In3GaAl3N7 (Cm)

The starting structure is that of AlN (F-43m), with 3/7 of the Al replaced by In and 1/7 of the Al replaced by Ga in one ordered arrangement.

Method
VASP relaxed the cell in HSE06, with PBE PAW potentials (N, Al, Ga_d, In_d), a 520 eV cutoff, Gaussian smearing of 0.02 eV, 25% exact exchange screened at 0.2 1/Å, and energies, forces and stresses corrected to twice the k-points along each axis by r2SCAN's change. A copy was also relaxed with r2SCAN (VASP) and the machine-learned potential PET-MAD-S 1.6.

Computing times, on virtual CPUs of a shared Intel Xeon server
Method | k-points | One run
HSE06 (VASP) | 5×5×2 | 21 min on 16 CPUs
r2SCAN (VASP) | 8×8×3 | 3.8 min on 4 CPUs
mBJ (VASP) | 8×8×3 | 5.5 min on 2 CPUs
HSE12s (VASP) | 4×4×2 | 8 min on 16 CPUs
PET-MAD-S 1.6 | n/a | under 1 s on 1 CPU
One run is the wall time to compute the 14-atom cell from scratch, at fixed geometry with those k-points, plus any analysis of its bands, orbitals and charges, which differs between methods. Semilocal runs correct the energies, forces and stresses of HSE06 (VASP) for a coarse k-mesh, and a single run's time leaves them out.

The HSE06 k-mesh is coarse, which can put its gap about 0.05 eV off.

Properties
Property | HSE06 | r2SCAN | PET-MAD-S 1.6
Band gap (eV) | 2.13 | 1.35 | n/a
Formation energy (eV/atom) | −0.661 | −0.796 | −0.784
Volume per atom (Å³) | 12.52 | 12.60 | 12.58
Bulk modulus (GPa) | n/a | n/a | 174
Harmonic-mean electron mass (m_e) | n/a | 0.177 | n/a

In HSE06 the gap is nearly direct; the valence edge is mainly N p; the conduction edge is mainly N s and In s.

Stability
At 0 K, PET-MAD-S 1.6 finds no imaginary vibration in a supercell of 56 atoms.

Structure
The crystal is monoclinic (Cm). Its primitive cell in fractional coordinates:
a, b, c = 3.275, 7.362, 8.023 Å; α, β, γ = 111.08°, 90°, 102.85°
N 0.1591 0.3182 0.1606
N 0.8546 0.7092 0.3238
N 0.5564 0.1128 0.4381
N 0.2923 0.5845 0.6267
N 0.99 0.98 0.7432
N 0.7275 0.455 0.8997
N 0.4148 0.8296 0.0518
Al 0.7236 0.4472 0.1365
Al 0.4199 0.8397 0.2895
Al 0.2887 0.5775 0.8639
Ga 0.8553 0.7106 0.5732
In 0.998 0.9959 0.0105
In 0.1457 0.2914 0.419
In 0.5741 0.1483 0.7137